Orthorhombic LaLu2NiAl3Ge2 from first principles

This crystal was modelled from Y3NiAl3Ge2 (P-62m) by replacing Y by Lu, then replacing 33.3% of the Lu by La in an ordered pattern.

We optimised the atoms and lattice with plane-wave r2SCAN in VASP, keeping the symmetry. For comparison we relaxed it with PBEsol (VASP) and the machine-learned potential PET-OMat-S.

Computing times, on virtual CPUs of a shared Intel Xeon server
Method | k-points | One run
r2SCAN (VASP) | 6×6×8 | not given
r2SCAN (GPAW) | 6×6×8 | 5.3 min on 8 CPUs
PBEsol (VASP) | 6×6×8 | not given
v2-sregTM (VASP) | 6×6×8 | not given
PET-OMat-S | n/a | under 1 s on 1 CPU
PBEsol+DMFT (w2dynamics) | 8×6×6 | not given
One run is the wall time to compute the 9-atom cell from scratch, at fixed geometry with those k-points, plus any analysis of its bands, orbitals and charges, which differs between methods. DMFT's k-points and times are for primitive cells, which can have fewer atoms, and one run covers its bands and all the iterations of its loop.

The properties listed below are for a state with no moment on Ni. The density of states is a broadened average over interpolated bands, and can be 20% or more from the value at the Fermi level itself.

Property | Method and value
Formation energy (eV/atom) | r2SCAN gives −0.744, PBEsol gives −0.719, PET-OMat-S gives −0.711
Volume per atom (Å³) | r2SCAN gives 19.51, PBEsol gives 19.06, PET-OMat-S gives 19.74
Bulk modulus (GPa) | PET-OMat-S gives 83
Density of states within 0.4 eV of E_F (states/eV per atom) | r2SCAN gives 0.42, PBEsol gives 0.44

It has no band gap in r2SCAN. Dynamical mean-field theory (PBEsol+DMFT in w2dynamics; U = 8.5 eV and J = 0.93 eV on Ni d; no 4f states) describes the paramagnet at 600 K. Such results depend on U and J. The paramagnet is a Fermi liquid. It has a mass enhancement of 1.1 and no large unscreened d moment.

At 0 K, PET-OMat-S finds no imaginary vibration in a supercell of 36 atoms. Its r2SCAN energy of mixing from Lu3NiAl3Ge2 and La3NiAl3Ge2 in the P-62m structure is +19 meV/atom.

data_LaLu2NiAl3Ge2
_symmetry_space_group_name_H-M 'Amm2'
_symmetry_Int_Tables_number 38
_cell_length_a 4.171
_cell_length_b 12.146
_cell_length_c 6.933
_cell_angle_alpha 90
_cell_angle_beta 90
_cell_angle_gamma 90
loop_
_atom_site_label
_atom_site_fract_x
_atom_site_fract_y
_atom_site_fract_z
Al1 0.5 0 0.7774
Al2 0.5 0.1147 0.1091
Ni1 0 0 0.9841
Ge1 0.5 0.3238 0.0035
La1 0 0 0.4081
Lu1 0 0.2996 0.3025